Relaxed structures: WMoTe4

A uniaxial stress strained a sheet of WMoTe4 in its plane, at right angles to a shortest lattice vector. Positive strain is tensile. The atoms and the rest of the lattice relaxed, so that the only stress is the imposed one.

A sheet of WMoTe4, -1.5% uniaxial strain in its plane, at right angles to a shortest lattice vector, relaxed in PBEsol:
6
Lattice="0 3.5045 0 -5.9612 0 0 0 0 16.6513" pbc="T T F"
Te -1.979 0 6.513
Te -4.969 1.752 6.512
W -3.978 0 8.327
Mo -1.001 1.752 8.327
Te -1.979 0 10.141
Te -4.969 1.752 10.142

A sheet of WMoTe4, -0.75% uniaxial strain in its plane, at right angles to a shortest lattice vector, relaxed in PBEsol:
6
Lattice="0 3.499 0 -6.0066 0 0 0 0 16.6513" pbc="T T F"
Te -1.996 0 6.517
Te -5.009 1.749 6.516
W -4.005 0 8.327
Mo -1.006 1.749 8.327
Te -1.996 0 10.137
Te -5.009 1.749 10.138

A sheet of WMoTe4, +0.75% uniaxial strain in its plane, at right angles to a shortest lattice vector, relaxed in PBEsol:
6
Lattice="0 3.4895 0 -6.0974 0 0 0 0 16.6513" pbc="T T F"
Te -2.03 0 6.525
Te -5.087 1.745 6.525
W -4.059 0 8.327
Mo -1.016 1.745 8.327
Te -2.03 0 10.129
Te -5.087 1.745 10.129

A sheet of WMoTe4, +1.5% uniaxial strain in its plane, at right angles to a shortest lattice vector, relaxed in PBEsol:
6
Lattice="0 3.4852 0 -6.1428 0 0 0 0 16.6513" pbc="T T F"
Te -2.047 0 6.529
Te -5.126 1.743 6.53
W -4.086 0 8.327
Mo -1.022 1.743 8.327
Te -2.047 0 10.125
Te -5.126 1.743 10.124

A sheet of WMoTe4, +1.5% uniaxial strain in its plane, at right angles to a shortest lattice vector, other dimensions held, relaxed in PBEsol:
6
Lattice="0 3.4941 0 -6.1428 0 0 0 0 16.6513" pbc="T T F"
Te -2.046 0 6.531
Te -5.125 1.747 6.531
W -4.087 0 8.327
Mo -1.022 1.747 8.327
Te -2.046 0 10.123
Te -5.125 1.747 10.123
